Relaxed structures: GeSe

In GeSe, every Ge atom was replaced by Sn or Pb. Each began in the structure of GeSe, and the atoms and the lattice relaxed within its symmetry.

GeSe (P3m1), relaxed in LDA (GPAW) (doubtful: it relaxed to a cell whose proportions differ from the given one's by over 8%):
{"group": "P3m1", "cell": {"a": 3.616, "c": 4.084}, "sites": [["Ge", "1a", 0, 0, 0.9588], ["Se", "1b", "1/3", "2/3", 0.316]]}

SnSe (P3m1), relaxed in rVV10 (our DFT code) (doubtful: it relaxed to a cell whose proportions differ from the given one's by over 8%):
{"group": "P3m1", "cell": {"a": 4.066, "c": 4.361}, "sites": [["Se", "1b", "1/3", "2/3", 0.3182], ["Sn", "1a", 0, 0, 0.9566]]}

SnSe (P3m1), relaxed in LDA (SIESTA) (doubtful: it relaxed to a cell whose proportions differ from the given one's by over 8%):
{"group": "P3m1", "cell": {"a": 3.921, "c": 4.08}, "sites": [["Se", "1b", "1/3", "2/3", 0.3409], ["Sn", "1a", 0, 0, 0.9339]]}

PbSe (P3m1), relaxed in r2SCAN+rVV10 (our DFT code):
{"group": "P3m1", "cell": {"a": 4.147, "c": 4.122}, "sites": [["Pb", "1a", 0, 0, 0.9412], ["Se", "1b", "1/3", "2/3", 0.3336]]}

PbSe (P3m1), relaxed in rVV10 (our DFT code):
{"group": "P3m1", "cell": {"a": 4.231, "c": 4.117}, "sites": [["Pb", "1a", 0, 0, 0.9347], ["Se", "1b", "1/3", "2/3", 0.3401]]}

PbSe (P3m1), relaxed in LDA (GPAW):
{"group": "P3m1", "cell": {"a": 4.063, "c": 3.938}, "sites": [["Pb", "1a", 0, 0, 0.9215], ["Se", "1b", "1/3", "2/3", 0.3533]]}

SnSe (P3m1), held on the lattice of GeSe, relaxed in r2SCAN+rVV10 (our DFT code):
{"group": "P3m1", "cell": {"a": 3.656, "c": 4.563}, "sites": [["Se", "1b", "1/3", "2/3", 0.3188], ["Sn", "1a", 0, 0, 0.956]]}

SnSe (P3m1), held on the lattice of GeSe, relaxed in rVV10 (our DFT code) (doubtful: it relaxed to a cell whose proportions differ from the given one's by over 8%):
{"group": "P3m1", "cell": {"a": 3.797, "c": 4.342}, "sites": [["Se", "1b", "1/3", "2/3", 0.3322], ["Sn", "1a", 0, 0, 0.9426]]}

SnSe (P3m1), held on the lattice of GeSe, relaxed in LDA (SIESTA) (doubtful: it relaxed to a cell whose proportions differ from the given one's by over 8%):
{"group": "P3m1", "cell": {"a": 3.666, "c": 4.015}, "sites": [["Se", "1b", "1/3", "2/3", 0.3675], ["Sn", "1a", 0, 0, 0.9073]]}
